Relaxed structures: GeSnI4

Biaxial strain was applied to a sheet of GeSnI4 in its plane. Positive strain is tensile. Only the atoms relaxed in the strained cells.

A sheet of GeSnI4, -1.5% biaxial strain in its plane, relaxed in PBE (GPAW):
6
Lattice="7.6166 0 0 0 4.3555 0 0 0 16.5413" pbc="T T F"
I 5.209 0 6.408
I 1.165 2.178 6.488
Ge 0 0 8.271
Sn 3.808 2.178 8.271
I 2.408 0 10.133
I 6.452 2.178 10.054

A sheet of GeSnI4, -0.75% biaxial strain in its plane, relaxed in PBE (GPAW):
6
Lattice="7.6746 0 0 0 4.3886 0 0 0 16.5413" pbc="T T F"
I 5.25 0 6.426
I 1.172 2.194 6.503
Ge 0 0 8.271
Sn 3.837 2.194 8.271
I 6.502 2.194 10.038
I 2.425 0 10.115

A sheet of GeSnI4, +0.75% biaxial strain in its plane, relaxed in PBE (GPAW):
6
Lattice="7.7906 0 0 0 4.455 0 0 0 16.5413" pbc="T T F"
I 5.33 0 6.462
I 1.188 2.227 6.533
Ge 0 0 8.271
Sn 3.895 2.227 8.271
I 6.603 2.227 10.008
I 2.46 0 10.08

A sheet of GeSnI4, +1.5% biaxial strain in its plane, relaxed in PBE (GPAW):
6
Lattice="7.8486 0 0 0 4.4881 0 0 0 16.5413" pbc="T T F"
I 5.37 0 6.48
I 1.196 2.244 6.548
Ge 0 0 8.271
Sn 3.924 2.244 8.271
I 6.652 2.244 9.993
I 2.478 0 10.062
